Relaxed structures: Na5H7Se4O18

In Na5H7Se4O18, one O atom in 18 (site 9 of 9) was replaced by P or S. All runs used one cell of 34 atoms, in which the atoms and the lattice relaxed.

Na5H7Se4O18 (P-1), relaxed in r2SCAN (VASP):
{"group": "P-1", "cell": {"a": 5.923, "b": 7.24, "c": 9.829, "alpha": 102.59, "beta": 98.84, "gamma": 100.52}, "sites": [["H", "1f", 0.5, 0, 0.5], ["H", "2i", 0.0501, 0.6721, 0.0828], ["H", "2i", 0.1489, 0.3958, 0.0546], ["H", "2i", 0.28, 0.5525, 0.6186], ["Na", "1a", 0, 0, 0], ["Na", "2i", 0.1318, 0.1674, 0.3969], ["Na", "2i", 0.34, 0.2577, 0.8039], ["O", "2i", 0.0511, 0.8174, 0.396], ["O", "2i", 0.0941, 0.3001, 0.9631], ["O", "2i", 0.2184, 0.915, 0.7716], ["O", "2i", 0.2262, 0.5097, 0.4517], ["O", "2i", 0.2576, 0.6076, 0.2037], ["O", "2i", 0.3083, 0.5574, 0.724], ["O", "2i", 0.3281, 0.1239, 0.2079], ["O", "2i", 0.4162, 0.7758, 0.9858], ["O", "2i", 0.4834, 0.1617, 0.5554], ["Se", "2i", 0.2488, 0.6872, 0.3719], ["Se", "2i", 0.414, 0.7976, 0.825]]}

Na5H7Se4O18 (P-1), relaxed in PBEsol (VASP):
{"group": "P-1", "cell": {"a": 5.989, "b": 7.3, "c": 9.858, "alpha": 102.86, "beta": 99.1, "gamma": 100.29}, "sites": [["H", "1f", 0.5, 0, 0.5], ["H", "2i", 0.049, 0.6714, 0.0849], ["H", "2i", 0.1454, 0.3971, 0.0573], ["H", "2i", 0.2812, 0.5561, 0.6134], ["Na", "1a", 0, 0, 0], ["Na", "2i", 0.1321, 0.1695, 0.3963], ["Na", "2i", 0.3446, 0.263, 0.8093], ["O", "2i", 0.0506, 0.8188, 0.3959], ["O", "2i", 0.0935, 0.2999, 0.9646], ["O", "2i", 0.2212, 0.9181, 0.7696], ["O", "2i", 0.2267, 0.5124, 0.452], ["O", "2i", 0.2521, 0.6069, 0.2014], ["O", "2i", 0.3099, 0.5596, 0.7208], ["O", "2i", 0.3279, 0.1231, 0.2074], ["O", "2i", 0.4138, 0.7771, 0.9846], ["O", "2i", 0.485, 0.1615, 0.5569], ["Se", "2i", 0.2473, 0.6888, 0.3712], ["Se", "2i", 0.4144, 0.7992, 0.8236]]}

S substituting for O (site 9 of 9) in Na5H7Se4O18 (P-1), 1 in 18, relaxed in r2SCAN (VASP):
34
Lattice="6.0373 0.0161 0.0001 -1.3379 7.1984 -0.0043 -1.67 -2.483 9.6756" pbc="T T T"
Na -0.808 6.621 0.057
O 3.047 1.617 0.191
O 4.295 4.637 0.452
H 0.377 2.491 0.893
H -1.003 4.259 0.99
Se 3.004 1.038 1.712
Na 2.469 4.94 1.786
O 4.296 0.116 2.136
O 1.606 0.276 2.093
O 0.32 4.049 2.094
O 3.102 2.515 2.642
H 3.124 2.329 3.637
Se -0.024 4.168 3.7
Na -0.077 0.332 3.756
O -1.412 5.022 3.944
O -0.072 2.656 4.366
O 1.263 4.997 4.392
H 2.178 -0.973 4.872
O 1.817 -0.026 5.242
O 3.153 2.302 5.225
O 4.456 -0.038 5.801
Na 3.153 4.606 5.81
H -0.051 2.558 5.892
Se 3.093 0.863 6.007
O -0.042 2.327 6.893
O -0.901 4.836 7.188
Na 0.404 -0.012 7.386
O 2.556 1.005 7.533
O 1.728 4.26 7.722
Se 0.173 3.776 7.843
S -1.491 -0.446 9.32
H 2.654 1.707 9.264
O -0.273 3.282 9.334
H 3.202 -0.423 9.403

S substituting for O (site 9 of 9) in Na5H7Se4O18 (P-1), 1 in 18, relaxed in PBEsol (VASP):
34
Lattice="6.0516 0.023 0.0004 -1.3331 7.2843 -0.0311 -1.6761 -2.551 9.7014" pbc="T T T"
Na -0.846 6.735 0.011
O 3.073 1.649 0.188
O 4.371 4.704 0.405
H 0.343 2.539 0.921
H -0.937 4.329 0.97
Se 3.013 1.04 1.713
Na 2.486 4.992 1.674
O 4.306 0.088 2.118
O 1.597 0.277 2.074
O 0.339 4.071 2.079
O 3.124 2.502 2.672
H 3.133 2.293 3.696
Se -0.032 4.213 3.689
Na -0.08 0.338 3.763
O -1.43 5.066 3.919
O -0.055 2.702 4.383
O 1.259 5.071 4.392
H 2.198 -1.083 4.862
O 3.162 2.283 5.199
O 1.819 -0.068 5.262
O 4.478 -0.055 5.812
Na 3.167 4.613 5.823
H -0.045 2.607 5.859
Se 3.093 0.836 6.007
O -0.045 2.358 6.882
O -0.915 4.885 7.193
Na 0.406 -0.016 7.44
O 2.573 1.021 7.548
O 1.73 4.307 7.73
Se 0.166 3.811 7.842
H 2.76 1.693 9.233
O -0.285 3.308 9.34
S -1.539 -0.483 9.362
H 3.145 -0.504 9.485
